Relaxed structures: HfVO4

Biaxial strain was applied to HfVO4 in the (010) plane. Positive strain is tensile. Indices refer to the conventional cell of the ordered crystal (P21). On the tetragonal axes of the simpler crystal in which V and Hf aren't told apart, (010) is of the type {100}. The atoms and the rest of the lattice relaxed, so that the only stress is the imposed one.

HfVO4 (P21), +1% biaxial strain in the (010) plane, spin-polarized, relaxed in PBE (Quantum ESPRESSO):
{"group": "P2_1", "cell": {"a": 5.652, "b": 4.701, "c": 5.689, "beta": 113.63}, "sites": [["Hf", "2a", 0.489, 0.4961, 0.2462], ["O", "2a", 0.1303, 0.2169, 0.5835], ["O", "2a", 0.1417, 0.2945, 0.0799], ["O", "2a", 0.3319, 0.6906, 0.8877], ["O", "2a", 0.3385, 0.8257, 0.3877], ["V", "2a", 0.0117, 0.4762, 0.7474]]}

HfVO4 (P21), +2% biaxial strain in the (010) plane, spin-polarized, relaxed in PBE (Quantum ESPRESSO):
{"group": "P2_1", "cell": {"a": 5.708, "b": 4.653, "c": 5.746, "beta": 113.63}, "sites": [["Hf", "2a", 0.4866, 0.4943, 0.2458], ["O", "2a", 0.1325, 0.2202, 0.5857], ["O", "2a", 0.1421, 0.2938, 0.0789], ["O", "2a", 0.3319, 0.6932, 0.8905], ["O", "2a", 0.3372, 0.8251, 0.3895], ["V", "2a", 0.0143, 0.4734, 0.7487]]}

HfVO4 (P21), +3% biaxial strain in the (010) plane, spin-polarized, relaxed in PBE (Quantum ESPRESSO):
{"group": "P2_1", "cell": {"a": 5.763, "b": 4.603, "c": 5.802, "beta": 113.63}, "sites": [["Hf", "2a", 0.4851, 0.4929, 0.2458], ["O", "2a", 0.1342, 0.2226, 0.5885], ["O", "2a", 0.1426, 0.2931, 0.0787], ["O", "2a", 0.3324, 0.6951, 0.8933], ["O", "2a", 0.3363, 0.8247, 0.3911], ["V", "2a", 0.0164, 0.4716, 0.7509]]}

HfVO4 (P21), +3% biaxial strain in the (010) plane, other dimensions held, spin-polarized, relaxed in PBE (Quantum ESPRESSO):
{"group": "P2_1", "cell": {"a": 5.763, "b": 4.75, "c": 5.802, "beta": 113.63}, "sites": [["Hf", "2a", 0.4846, 0.4953, 0.2454], ["O", "2a", 0.1344, 0.2205, 0.5896], ["O", "2a", 0.1431, 0.3014, 0.0768], ["O", "2a", 0.3353, 0.6915, 0.891], ["O", "2a", 0.3359, 0.8247, 0.3908], ["V", "2a", 0.0202, 0.4665, 0.7495]]}
